Relaxed structures: AgSbSe

A uniaxial stress strained AgSbSe along [001]. Positive strain is tensile. Indices refer to the conventional cell of the ordered crystal (Pnma). The atoms and the rest of the lattice relaxed, so that the only stress is the imposed one.

AgSbSe (Pnma), relaxed in HSE06 (VASP):
{"group": "Pnma", "cell": {"a": 12.939, "b": 4.326, "c": 6.375}, "sites": [["Ag", "4c", 0.1717, 0.25, 0.0511], ["Sb", "4c", 0.0143, 0.25, 0.353], ["Se", "4c", 0.1657, 0.75, 0.81]]}

AgSbSe (Pnma), relaxed in SG4 (VASP):
{"group": "Pnma", "cell": {"a": 12.638, "b": 4.29, "c": 6.28}, "sites": [["Ag", "4c", 0.1726, 0.25, 0.0462], ["Sb", "4c", 0.0181, 0.25, 0.3504], ["Se", "4c", 0.1689, 0.75, 0.8148]]}

AgSbSe (Pnma), -1.6% uniaxial strain along [001], relaxed in HSE06 (VASP):
{"group": "Pnma", "cell": {"a": 13.023, "b": 4.354, "c": 6.276}, "sites": [["Ag", "4c", 0.1718, 0.25, 0.0514], ["Sb", "4c", 0.0137, 0.25, 0.3517], ["Se", "4c", 0.1656, 0.75, 0.8112]]}

AgSbSe (Pnma), -1.6% uniaxial strain along [001], relaxed in PBEsol (VASP):
{"group": "Pnma", "cell": {"a": 12.788, "b": 4.331, "c": 6.163}, "sites": [["Ag", "4c", 0.1735, 0.25, 0.0494], ["Sb", "4c", 0.0167, 0.25, 0.3483], ["Se", "4c", 0.1688, 0.75, 0.8188]]}

AgSbSe (Pnma), -1.6% uniaxial strain along [001], relaxed in r2SCAN (VASP):
{"group": "Pnma", "cell": {"a": 12.919, "b": 4.368, "c": 6.258}, "sites": [["Ag", "4c", 0.1722, 0.25, 0.05], ["Sb", "4c", 0.0157, 0.25, 0.3504], ["Se", "4c", 0.1667, 0.75, 0.8142]]}

AgSbSe (Pnma), -1.6% uniaxial strain along [001], relaxed in SG4 (VASP):
{"group": "Pnma", "cell": {"a": 12.731, "b": 4.321, "c": 6.18}, "sites": [["Ag", "4c", 0.1727, 0.25, 0.0456], ["Sb", "4c", 0.0174, 0.25, 0.3492], ["Se", "4c", 0.1688, 0.75, 0.8154]]}

AgSbSe (Pnma), -0.8% uniaxial strain along [001], relaxed in HSE06 (VASP):
{"group": "Pnma", "cell": {"a": 12.978, "b": 4.34, "c": 6.327}, "sites": [["Ag", "4c", 0.1719, 0.25, 0.0512], ["Sb", "4c", 0.0141, 0.25, 0.3524], ["Se", "4c", 0.1656, 0.75, 0.8106]]}

AgSbSe (Pnma), -0.8% uniaxial strain along [001], relaxed in PBEsol (VASP):
{"group": "Pnma", "cell": {"a": 12.737, "b": 4.318, "c": 6.213}, "sites": [["Ag", "4c", 0.1735, 0.25, 0.0494], ["Sb", "4c", 0.0171, 0.25, 0.349], ["Se", "4c", 0.1688, 0.75, 0.8185]]}

AgSbSe (Pnma), -0.8% uniaxial strain along [001], relaxed in r2SCAN (VASP):
{"group": "Pnma", "cell": {"a": 12.872, "b": 4.353, "c": 6.309}, "sites": [["Ag", "4c", 0.1721, 0.25, 0.0502], ["Sb", "4c", 0.016, 0.25, 0.3511], ["Se", "4c", 0.1667, 0.75, 0.8139]]}

AgSbSe (Pnma), -0.8% uniaxial strain along [001], relaxed in SG4 (VASP):
{"group": "Pnma", "cell": {"a": 12.683, "b": 4.305, "c": 6.23}, "sites": [["Ag", "4c", 0.1727, 0.25, 0.0459], ["Sb", "4c", 0.0178, 0.25, 0.3498], ["Se", "4c", 0.1688, 0.75, 0.8151]]}

AgSbSe (Pnma), +0.8% uniaxial strain along [001], relaxed in HSE06 (VASP):
{"group": "Pnma", "cell": {"a": 12.891, "b": 4.312, "c": 6.429}, "sites": [["Ag", "4c", 0.1716, 0.25, 0.051], ["Sb", "4c", 0.0146, 0.25, 0.3537], ["Se", "4c", 0.1658, 0.75, 0.8096]]}

AgSbSe (Pnma), +0.8% uniaxial strain along [001], relaxed in PBEsol (VASP):
{"group": "Pnma", "cell": {"a": 12.646, "b": 4.287, "c": 6.313}, "sites": [["Ag", "4c", 0.1733, 0.25, 0.0496], ["Sb", "4c", 0.0178, 0.25, 0.3502], ["Se", "4c", 0.1689, 0.75, 0.8176]]}

AgSbSe (Pnma), +0.8% uniaxial strain along [001], relaxed in r2SCAN (VASP):
{"group": "Pnma", "cell": {"a": 12.782, "b": 4.324, "c": 6.411}, "sites": [["Ag", "4c", 0.1718, 0.25, 0.0504], ["Sb", "4c", 0.0166, 0.25, 0.3522], ["Se", "4c", 0.1669, 0.75, 0.813]]}

AgSbSe (Pnma), +0.8% uniaxial strain along [001], relaxed in SG4 (VASP):
{"group": "Pnma", "cell": {"a": 12.587, "b": 4.275, "c": 6.33}, "sites": [["Ag", "4c", 0.1727, 0.25, 0.0463], ["Sb", "4c", 0.0186, 0.25, 0.3511], ["Se", "4c", 0.1688, 0.75, 0.8145]]}

AgSbSe (Pnma), +1.6% uniaxial strain along [001], relaxed in HSE06 (VASP):
{"group": "Pnma", "cell": {"a": 12.851, "b": 4.298, "c": 6.48}, "sites": [["Ag", "4c", 0.1715, 0.25, 0.0508], ["Sb", "4c", 0.0149, 0.25, 0.3542], ["Se", "4c", 0.1659, 0.75, 0.8089]]}

AgSbSe (Pnma), +1.6% uniaxial strain along [001], relaxed in PBEsol (VASP):
{"group": "Pnma", "cell": {"a": 12.599, "b": 4.272, "c": 6.363}, "sites": [["Ag", "4c", 0.1733, 0.25, 0.0496], ["Sb", "4c", 0.0181, 0.25, 0.3508], ["Se", "4c", 0.1689, 0.75, 0.8172]]}

AgSbSe (Pnma), +1.6% uniaxial strain along [001], relaxed in r2SCAN (VASP):
{"group": "Pnma", "cell": {"a": 12.742, "b": 4.308, "c": 6.462}, "sites": [["Ag", "4c", 0.1717, 0.25, 0.0505], ["Sb", "4c", 0.0168, 0.25, 0.3527], ["Se", "4c", 0.167, 0.75, 0.8126]]}

AgSbSe (Pnma), +1.6% uniaxial strain along [001], relaxed in SG4 (VASP):
{"group": "Pnma", "cell": {"a": 12.539, "b": 4.26, "c": 6.38}, "sites": [["Ag", "4c", 0.1727, 0.25, 0.0464], ["Sb", "4c", 0.019, 0.25, 0.3517], ["Se", "4c", 0.1688, 0.75, 0.8141]]}

AgSbSe (Pnma), +1.6% uniaxial strain along [001], other dimensions held, relaxed in HSE06 (VASP):
{"group": "Pnma", "cell": {"a": 12.938, "b": 4.324, "c": 6.48}, "sites": [["Ag", "4c", 0.1716, 0.25, 0.0511], ["Sb", "4c", 0.0143, 0.25, 0.3541], ["Se", "4c", 0.1655, 0.75, 0.809]]}

AgSbSe (Pnma), +1.6% uniaxial strain along [001], other dimensions held, relaxed in PBEsol (VASP):
{"group": "Pnma", "cell": {"a": 12.694, "b": 4.301, "c": 6.363}, "sites": [["Ag", "4c", 0.1732, 0.25, 0.0507], ["Sb", "4c", 0.0171, 0.25, 0.3503], ["Se", "4c", 0.1688, 0.75, 0.818]]}

AgSbSe (Pnma), +1.6% uniaxial strain along [001], other dimensions held, relaxed in r2SCAN (VASP):
{"group": "Pnma", "cell": {"a": 12.828, "b": 4.338, "c": 6.462}, "sites": [["Ag", "4c", 0.1719, 0.25, 0.0509], ["Sb", "4c", 0.0161, 0.25, 0.3525], ["Se", "4c", 0.1667, 0.75, 0.813]]}

AgSbSe (Pnma), +1.6% uniaxial strain along [001], other dimensions held, relaxed in SG4 (VASP):
{"group": "Pnma", "cell": {"a": 12.637, "b": 4.29, "c": 6.38}, "sites": [["Ag", "4c", 0.1725, 0.25, 0.0476], ["Sb", "4c", 0.0178, 0.25, 0.3511], ["Se", "4c", 0.1689, 0.75, 0.815]]}
